Relaxed structures: Y4CuIn

In Y4CuIn, one Y atom in 16 (12-fold site) was replaced by Sc or Sr. All runs used one cell of 24 atoms, in which the atoms and the lattice relaxed.

Y4CuIn (P21/m), relaxed in PBEsol:
{"group": "P2_1/m", "cell": {"a": 5.271, "b": 6.956, "c": 8.562, "beta": 99.32}, "sites": [["Cu", "2e", 0.3632, 0.25, 0.0522], ["In", "2e", 0.2284, 0.75, 0.4174], ["Y", "2e", 0.1475, 0.75, 0.049], ["Y", "2e", 0.2136, 0.25, 0.373], ["Y", "4f", 0.3213, 0.0155, 0.7443]]}

Y4CuIn (P21/m), relaxed in HSE06:
{"group": "P2_1/m", "cell": {"a": 5.294, "b": 7.193, "c": 8.731, "beta": 99.18}, "sites": [["Cu", "2e", 0.3687, 0.25, 0.0538], ["In", "2e", 0.2285, 0.75, 0.4164], ["Y", "2e", 0.1454, 0.75, 0.0485], ["Y", "2e", 0.2143, 0.25, 0.3714], ["Y", "4f", 0.3188, 0.0164, 0.7421]]}

Y4CuIn (P21/m), relaxed in HSEsol:
{"group": "P2_1/m", "cell": {"a": 5.229, "b": 7.1, "c": 8.644, "beta": 99.04}, "sites": [["Cu", "2e", 0.3657, 0.25, 0.0544], ["In", "2e", 0.2285, 0.75, 0.4158], ["Y", "2e", 0.1479, 0.75, 0.0481], ["Y", "2e", 0.2147, 0.25, 0.3722], ["Y", "4f", 0.3185, 0.0166, 0.7419]]}

Sc substituting for Y (12-fold site) in Y4CuIn (P21/m), 1 in 16, relaxed in r2SCAN:
24
Lattice="-5.2651 7.1271 -0.0158 -5.2651 -7.1271 -0.0158 3.8729 0 8.5479" pbc="T T T"
Y -4.55 -5.345 0.401
Cu -3.419 -1.817 0.443
Cu -8.684 -1.746 0.427
Y -4.545 1.782 0.4
Y -2.026 0.105 2.15
Y -2.026 3.458 2.15
Y -2.059 -3.696 2.24
Y -7.324 0.132 2.224
Y -4.654 -1.754 3.149
Y -4.654 5.317 3.149
In -4.601 -5.345 3.571
In -4.689 1.782 3.567
In -2.016 -1.759 4.973
In -2.016 5.322 4.973
Sc -2.005 -5.345 5.373
Y -2.015 1.782 5.369
Y -4.547 -3.46 6.317
Y -4.694 -0.099 6.331
Y 0.718 -0.104 6.333
Y -4.694 3.662 6.331
Cu 2.075 1.782 8.009
Y -2.109 -1.696 8.117
Cu -3.246 1.782 8.082
Y -2.109 5.259 8.117

Sc substituting for Y (12-fold site) in Y4CuIn (P21/m), 1 in 16, relaxed in PBEsol:
24
Lattice="-5.2321 6.9443 -0.0233 -5.2321 -6.9443 -0.0233 3.8611 0 8.4467" pbc="T T T"
Y -4.504 -5.208 0.408
Cu -3.417 -1.787 0.43
Cu -8.649 -1.685 0.407
Y -4.504 1.736 0.388
Y -2.016 0.103 2.124
Y -2.016 3.369 2.124
Y -2.028 -3.599 2.214
Y -7.26 0.127 2.19
Y -4.622 -1.725 3.115
Y -4.622 5.198 3.115
In -4.565 -5.208 3.527
In -4.65 1.736 3.515
In -1.998 -1.721 4.905
In -1.998 5.193 4.905
Sc -1.985 -5.208 5.283
Y -1.988 1.736 5.283
Y -4.518 -3.371 6.233
Y -4.657 -0.09 6.236
Y -4.657 3.563 6.236
Y 0.714 -0.101 6.256
Cu 2.099 1.736 7.917
Y -2.098 -1.662 8.006
Cu -3.194 1.736 7.974
Y -2.098 5.134 8.006

Sc substituting for Y (12-fold site) in Y4CuIn (P21/m), 1 in 16, relaxed in HSE06:
24
Lattice="-5.2595 7.1845 -0.0228 -5.2595 -7.1845 -0.0228 3.8799 0 8.6008" pbc="T T T"
Y -4.546 -5.388 0.396
Cu -8.667 -1.76 0.424
Cu -3.407 -1.832 0.447
Y -4.536 1.796 0.4
Y -7.301 0.136 2.249
Y -2.009 0.107 2.189
Y -2.009 3.485 2.189
Y -2.041 -3.728 2.272
Y -4.642 -1.77 3.155
Y -4.642 5.362 3.155
In -4.587 -5.388 3.579
In -4.671 1.796 3.579
In -2.012 -1.776 4.999
In -2.012 5.368 4.999
Sc -2 -5.388 5.41
Y -2.007 1.796 5.405
Y -4.55 -3.482 6.322
Y -4.689 -0.102 6.335
Y 0.709 -0.11 6.345
Y -4.689 3.694 6.335
Cu 2.07 1.796 8.048
Cu -3.236 1.796 8.118
Y -2.097 -1.712 8.155
Y -2.097 5.304 8.155

Sc substituting for Y (12-fold site) in Y4CuIn (P21/m), 1 in 16, relaxed in HSEsol:
24
Lattice="-5.1962 7.0927 -0.0282 -5.1962 -7.0927 -0.0282 3.8424 0 8.5248" pbc="T T T"
Y -4.479 -5.32 0.385
Cu -3.382 -1.804 0.444
Cu -8.578 -1.743 0.416
Y -4.465 1.773 0.387
Y -2.011 -3.681 2.244
Y -7.207 0.135 2.216
Y -1.983 0.109 2.173
Y -1.983 3.437 2.173
Y -4.582 -1.75 3.127
Y -4.582 5.297 3.127
In -4.527 -5.32 3.539
In -4.61 1.773 3.537
In -1.983 -1.755 4.955
In -1.983 5.302 4.955
Sc -1.971 -5.32 5.346
Y -1.978 1.773 5.348
Y -4.493 -3.436 6.258
Y -4.626 -0.103 6.273
Y 0.703 -0.11 6.286
Y -4.626 3.649 6.273
Cu -3.172 1.773 8.034
Cu 2.07 1.773 7.967
Y -2.077 -1.697 8.081
Y -2.077 5.243 8.081

Sr substituting for Y (12-fold site) in Y4CuIn (P21/m), 1 in 16, relaxed in r2SCAN:
24
Lattice="-5.3377 7.2014 0.0254 -5.3377 -7.2014 0.0254 3.8607 0 8.5674" pbc="T T T"
Cu -3.422 -1.807 0.45
Y -4.692 1.8 0.425
Y -4.656 -5.401 0.474
Cu -8.76 -1.794 0.475
Y -2.085 -3.698 2.152
Y -7.423 0.098 2.177
Y -2.127 0.123 2.185
Y -2.127 3.478 2.185
Y -4.744 -1.833 3.217
Y -4.744 5.434 3.217
In -4.827 -5.401 3.582
In -4.666 1.8 3.563
In -2.062 -1.769 5.012
In -2.062 5.37 5.012
Sr -2.066 -5.401 5.388
Y -2.059 1.8 5.404
Y -4.647 -0.13 6.424
Y 0.588 -0.125 6.431
Y -4.647 3.731 6.424
Y -4.75 -3.475 6.456
Cu -3.415 1.8 8.149
Y -2.143 -1.836 8.19
Cu 1.902 1.8 8.236
Y -2.143 5.437 8.19

Sr substituting for Y (12-fold site) in Y4CuIn (P21/m), 1 in 16, relaxed in PBEsol:
24
Lattice="-5.3138 7.0245 0.0079 -5.3138 -7.0245 0.0079 3.8709 0 8.4458" pbc="T T T"
Cu -8.743 -1.756 0.434
Cu -3.429 -1.756 0.426
Y -4.655 1.756 0.419
Y -4.623 -5.268 0.452
Y -2.074 -3.603 2.119
Y -7.388 0.091 2.127
Y -2.095 0.111 2.148
Y -2.095 3.401 2.148
Y -4.717 -1.775 3.158
Y -4.717 5.287 3.158
In -4.777 -5.268 3.522
In -4.627 1.756 3.51
In -2.045 -1.717 4.912
In -2.045 5.229 4.912
Sr -2.034 -5.268 5.301
Y -2.03 1.756 5.308
Y -4.718 -3.395 6.331
Y -4.607 -0.123 6.307
Y 0.596 -0.117 6.323
Y -4.607 3.635 6.307
Y -2.122 -1.79 8.043
Cu -3.346 1.756 8.021
Y -2.122 5.303 8.043
Cu 1.939 1.756 8.109

Sr substituting for Y (12-fold site) in Y4CuIn (P21/m), 1 in 16, relaxed in HSE06:
24
Lattice="-5.3267 7.2561 0.0136 -5.3267 -7.2561 0.0136 3.872 0 8.6321" pbc="T T T"
Y -4.672 1.814 0.419
Y -4.634 -5.442 0.471
Cu -8.741 -1.803 0.471
Cu -3.414 -1.825 0.458
Y -2.057 -3.734 2.193
Y -7.384 0.106 2.206
Y -2.102 0.131 2.221
Y -2.102 3.497 2.221
Y -4.723 -1.848 3.221
Y -4.723 5.476 3.221
In -4.802 -5.442 3.59
In -4.646 1.814 3.569
In -2.053 -1.785 5.045
In -2.053 5.413 5.045
Sr -2.057 -5.442 5.436
Y -2.045 1.814 5.434
Y -4.639 -0.134 6.425
Y 0.583 -0.133 6.445
Y -4.639 3.762 6.425
Y -4.744 -3.495 6.459
Y -2.131 -1.853 8.236
Cu -3.388 1.814 8.177
Y -2.131 5.481 8.236
Cu 1.917 1.814 8.288

Sr substituting for Y (12-fold site) in Y4CuIn (P21/m), 1 in 16, relaxed in HSEsol:
24
Lattice="-5.262 7.164 0.0085 -5.262 -7.164 0.0085 3.8331 0 8.5531" pbc="T T T"
Y -4.604 1.791 0.408
Y -4.565 -5.373 0.455
Cu -8.648 -1.777 0.462
Cu -3.386 -1.805 0.454
Y -2.035 -3.69 2.179
Y -7.297 0.108 2.187
Y -2.069 0.13 2.195
Y -2.069 3.452 2.195
Y -4.661 -1.816 3.189
Y -4.661 5.398 3.189
In -4.734 -5.373 3.546
In -4.588 1.791 3.528
In -2.024 -1.76 4.998
In -2.024 5.342 4.998
Sr -2.027 -5.373 5.383
Y -2.017 1.791 5.378
Y -4.674 -3.45 6.388
Y -4.583 -0.132 6.357
Y 0.588 -0.132 6.379
Y -4.583 3.714 6.357
Cu -3.326 1.791 8.093
Y -2.11 -1.822 8.158
Cu 1.916 1.791 8.206
Y -2.11 5.404 8.158
